Relaxed structures: Ga2Te5

Sheets with different numbers of layers were taken from layered Ga2Te5, stacked as in the bulk. Each sheet stands free in vacuum, and its atoms and in-plane lattice relaxed.

Ga2Te5 (C2/m), relaxed in HSE06+D3 (VASP):
{"group": "C2/m", "cell": {"a": 13.579, "b": 4.151, "c": 10.063, "beta": 126.53}, "sites": [["Ga", "4i", 0.1237, 0.5, 0.4024], ["Te", "2a", 0, 0, 0], ["Te", "4i", 0.0877, 0.5, 0.8787], ["Te", "4i", 0.1818, 0, 0.605]]}

A sheet of Ga2Te5 (C2/m), 1 layer, relaxed in HSE06+D3 (VASP):
7
Lattice="8.3661 0.0498 0 -1.0497 4.0079 0 0 0 17.1447" pbc="T T F"
Te 7.085 1.856 6.558
Te 2.725 2.855 6.942
Ga 4.788 1.254 7.522
Te 0 0 8.572
Ga 2.529 2.804 9.623
Te 4.591 1.203 10.202
Te 0.231 2.202 10.587

A sheet of Ga2Te5 (C2/m), 1 layer, relaxed in rVV10 (our DFT code):
7
Lattice="8.357 -0.0059 0 -1.0758 4.1076 0 0 0 17.1447" pbc="T T F"
Te 7.101 1.86 6.488
Te 2.643 2.887 6.929
Ga 4.753 1.245 7.467
Te 0 0 8.572
Ga 2.529 2.857 9.677
Te 4.638 1.215 10.216
Te 0.18 2.242 10.657

A sheet of Ga2Te5 (C2/m), 1 layer, relaxed in r2SCAN+D3(BJ) (our DFT code):
7
Lattice="8.3252 0.0286 0 -1.0549 4.0276 0 0 0 17.1447" pbc="T T F"
Te 7.04 1.844 6.535
Te 2.693 2.857 6.946
Ga 4.751 1.244 7.518
Te 0 0 8.572
Ga 2.52 2.812 9.627
Te 4.578 1.199 10.199
Te 0.23 2.212 10.609

A sheet of Ga2Te5 (C2/m), 1 layer, relaxed in r2SCAN+D4 (our DFT code):
7
Lattice="8.34 0.0315 0 -1.0553 4.0293 0 0 0 17.1447" pbc="T T F"
Te 7.05 1.846 6.538
Te 2.701 2.86 6.945
Ga 4.759 1.247 7.519
Te 0 0 8.572
Ga 2.525 2.814 9.626
Te 4.583 1.2 10.2
Te 0.235 2.214 10.607

A sheet of Ga2Te5 (C2/m), 2 layers, relaxed in HSE06+D3 (VASP):
14
Lattice="8.3831 0.0524 0 -1.0507 4.0114 0 0 0 23.7503" pbc="T T F"
Te 7.074 1.853 6.457
Te 2.713 2.854 6.834
Ga 4.774 1.25 7.416
Te 7.312 4.058 8.467
Ga 2.514 2.802 9.513
Te 4.577 1.199 10.098
Te 0.214 2.199 10.476
Te 5.896 3.687 13.274
Te 2.584 0.677 13.653
Ga 3.596 3.085 14.237
Te 7.181 1.881 15.283
Ga 2.386 0.625 16.335
Te 3.397 3.033 16.916
Te 0.087 0.023 17.293

A sheet of Ga2Te5 (C2/m), 2 layers, relaxed in rVV10 (our DFT code):
14
Lattice="8.3935 -0.0048 0 -1.08 4.1236 0 0 0 23.7503" pbc="T T F"
Te 7.132 1.868 6.476
Te 2.669 2.902 6.904
Ga 4.778 1.252 7.45
Te 0.011 0.003 8.552
Ga 2.541 2.869 9.647
Te 4.651 1.218 10.205
Te 0.188 2.253 10.635
Te 5.888 3.745 13.116
Te 2.506 0.656 13.545
Ga 3.535 3.129 14.103
Te 7.146 1.872 15.198
Ga 2.378 0.623 16.3
Te 3.408 3.096 16.846
Te 0.025 0.007 17.274

A sheet of Ga2Te5 (C2/m), 2 layers, relaxed in r2SCAN+D3(BJ) (our DFT code):
14
Lattice="8.3328 0.0271 0 -1.0566 4.0341 0 0 0 23.7503" pbc="T T F"
Te 7.039 1.844 6.501
Te 2.689 2.86 6.91
Ga 4.747 1.243 7.478
Te 7.273 4.06 8.534
Ga 2.517 2.815 9.59
Te 4.578 1.199 10.162
Te 0.221 2.213 10.567
Te 5.834 3.683 13.184
Te 2.534 0.664 13.589
Ga 3.539 3.082 14.16
Te 7.115 1.864 15.217
Ga 2.365 0.619 16.272
Te 3.367 3.037 16.84
Te 0.073 0.019 17.25

A sheet of Ga2Te5 (C2/m), 2 layers, relaxed in r2SCAN+D4 (our DFT code):
14
Lattice="8.3558 0.0321 0 -1.0571 4.036 0 0 0 23.7503" pbc="T T F"
Te 7.04 1.844 6.486
Te 2.689 2.861 6.893
Ga 4.748 1.243 7.464
Te 7.282 4.064 8.516
Ga 2.513 2.815 9.574
Te 4.574 1.198 10.147
Te 0.216 2.213 10.548
Te 5.86 3.691 13.203
Te 2.558 0.67 13.603
Ga 3.563 3.09 14.176
Te 7.149 1.873 15.234
Ga 2.385 0.625 16.287
Te 3.386 3.043 16.857
Te 0.093 0.024 17.264
